Relaxed structures: TiS

In TiS, one Ti atom in 18 was replaced by Ce or Gd. All runs used one cell of 36 atoms, in which the atoms and the lattice relaxed.

TiS (P63/mmc), relaxed in PBEsol (our DFT code):
{"group": "P6_3/mmc", "cell": {"a": 3.206, "c": 6.409}, "sites": [["S", "2d", "1/3", "2/3", 0.75], ["Ti", "2a", 0, 0, 0]]}

Ce substituting for Ti in TiS (P63/mmc), 1 in 18, relaxed in PBEsol (our DFT code):
{"group": "R-3m", "cell": {"a": 9.741, "c": 19.39}, "sites": [["Ce", "3a", 0, 0, 0], ["S", "18h", 0.0983, 0.5491, 0.5784], ["S", "18h", 0.1098, 0.2197, 0.5847], ["S", "18h", 0.1101, 0.5551, 0.9158], ["Ti", "3b", 0, 0, 0.5], ["Ti", "6c", 0, 0, 0.1676], ["Ti", "6c", 0, 0, 0.3312], ["Ti", "18f", 0, 0.3385, 0], ["Ti", "18g", 0, 0.325, 0.5]]}

Ce substituting for Ti in TiS (P63/mmc), 1 in 18, relaxed in r2SCAN (VASP):
{"group": "R-3m", "cell": {"a": 9.931, "c": 19.442}, "sites": [["Ce", "3a", 0, 0, 0], ["S", "18h", 0.0986, 0.5493, 0.5778], ["S", "18h", 0.1097, 0.5549, 0.9158], ["S", "18h", 0.1098, 0.2195, 0.5851], ["Ti", "3b", 0, 0, 0.5], ["Ti", "6c", 0, 0, 0.1679], ["Ti", "6c", 0, 0, 0.3308], ["Ti", "18f", 0, 0.339, 0], ["Ti", "18g", 0, 0.3228, 0.5]]}

Ce substituting for Ti in TiS (P63/mmc), 1 in 18, relaxed in HSE06 (our DFT code):
{"group": "R-3m", "cell": {"a": 9.747, "c": 19.554}, "sites": [["Ce", "3a", 0, 0, 0], ["S", "18h", 0.0996, 0.5498, 0.5781], ["S", "18h", 0.11, 0.2199, 0.5846], ["S", "18h", 0.11, 0.555, 0.916], ["Ti", "3b", 0, 0, 0.5], ["Ti", "6c", 0, 0, 0.1679], ["Ti", "6c", 0, 0, 0.3312], ["Ti", "18f", 0, 0.3379, 0], ["Ti", "18g", 0, 0.3238, 0.5]]}

Gd substituting for Ti in TiS (P63/mmc), 1 in 18, spin-polarized, relaxed in PBEsol (our DFT code):
{"group": "R-3m", "cell": {"a": 9.723, "c": 19.356}, "sites": [["Gd", "3a", 0, 0, 0], ["S", "18h", 0.1, 0.55, 0.5794], ["S", "18h", 0.1101, 0.2203, 0.5845], ["S", "18h", 0.1105, 0.5553, 0.9158], ["Ti", "3b", 0, 0, 0.5], ["Ti", "6c", 0, 0, 0.1669], ["Ti", "6c", 0, 0, 0.3316], ["Ti", "18f", 0, 0.3389, 0], ["Ti", "18g", 0, 0.3267, 0.5]]}

Gd substituting for Ti in TiS (P63/mmc), 1 in 18, spin-polarized, relaxed in r2SCAN (VASP):
{"group": "R-3m", "cell": {"a": 10.036, "c": 19.303}, "sites": [["Gd", "3a", 0, 0, 0], ["S", "18h", 0.1001, 0.5501, 0.5792], ["S", "18h", 0.1091, 0.5545, 0.9158], ["S", "18h", 0.1103, 0.2207, 0.5851], ["Ti", "3b", 0, 0, 0.5], ["Ti", "6c", 0, 0, 0.1674], ["Ti", "6c", 0, 0, 0.3316], ["Ti", "18f", 0, 0.339, 0], ["Ti", "18g", 0, 0.3248, 0.5]]}

Gd substituting for Ti in TiS (P63/mmc), 1 in 18, spin-polarized, relaxed in HSE06 (our DFT code):
{"group": "R-3m", "cell": {"a": 10.26, "c": 19.01}, "sites": [["Gd", "3a", 0, 0, 0], ["S", "18h", 0.1014, 0.5507, 0.5774], ["S", "18h", 0.1066, 0.5533, 0.9151], ["S", "18h", 0.1097, 0.2194, 0.5871], ["Ti", "3b", 0, 0, 0.5], ["Ti", "6c", 0, 0, 0.1687], ["Ti", "6c", 0, 0, 0.3308], ["Ti", "18f", 0, 0.3326, 0], ["Ti", "18g", 0, 0.3176, 0.5]]}
